Orthorhombic Ba5Sr3Ca2Zn2 from first principles

This crystal was modelled from Ba4CaZn (P4/mmm) by replacing 37.5% of the Ba by Sr in an ordered pattern.

How was it computed?
Our DFT code relaxed the cell in r2SCAN, with our DFT code's soft PAW datasets, plane waves to 500 eV, Gaussian smearing of 0.1 eV. A copy was also relaxed with PBEsol (our DFT code) and the machine-learned potential PET-OMat-S.

Computing times, on virtual CPUs of a shared AMD EPYC server
Method | k-points | One run
r2SCAN (our DFT code) | 5×5×5 | 1.7 min on 2 CPUs
PBEsol (our DFT code) | 5×5×5 | 2.3 min on 1 CPU
r2SCAN+SOC (our DFT code) | 5×5×5 | 1.7 min on 8 CPUs
MS-B86bl (VASP) | 5×5×5 | not given
PET-OMat-S | n/a | under 1 s on 1 CPU
One run is the wall time to compute the 12-atom cell from scratch, at fixed geometry with those k-points, plus any analysis of its bands, orbitals and charges, which differs between methods.

The density of states is a broadened average over interpolated bands, and can be 20% or more from the value at the Fermi level itself.

Where are the atoms?
Orthorhombic, Imm2 (No. 44), with a = 5.875 Å, b = 5.901 Å, c = 33.463 Å
Ca 2a (0, 0, 0.0015), 2a (0, 0, 0.5007)
Zn 2b (0, 1/2, 0.2479), 2b (1/2, 0, 0.2478)
Ba 2a (0, 0, 0.1922), 2a (0, 0, 0.3050), 2a (0, 0, 0.8062), 2b (0, 1/2, 0.0904), 2b (0, 1/2, 0.4115)
Sr 2a (0, 0, 0.6941), 2b (1/2, 0, 0.0902), 2b (1/2, 0, 0.4125)

What does the calculation predict?
Formation energy (eV/atom): r2SCAN gives −0.046, PBEsol gives −0.038, PET-OMat-S gives −0.051
Volume per atom (Å³): r2SCAN gives 48.34, PBEsol gives 44.42, PET-OMat-S gives 47.88
Bulk modulus (GPa): r2SCAN gives 13, PBEsol gives 14, PET-OMat-S gives 12
Density of states within 0.4 eV of E_F (states/eV per atom): r2SCAN gives 1.19, PBEsol gives 1.29

It has no band gap in r2SCAN. Local-orbital LDA in the program SIESTA disagrees on the volume per atom, giving 39.39 Å³.

What is known of its stability?
At 0 K, PBEsol finds no imaginary vibration at the zone centre.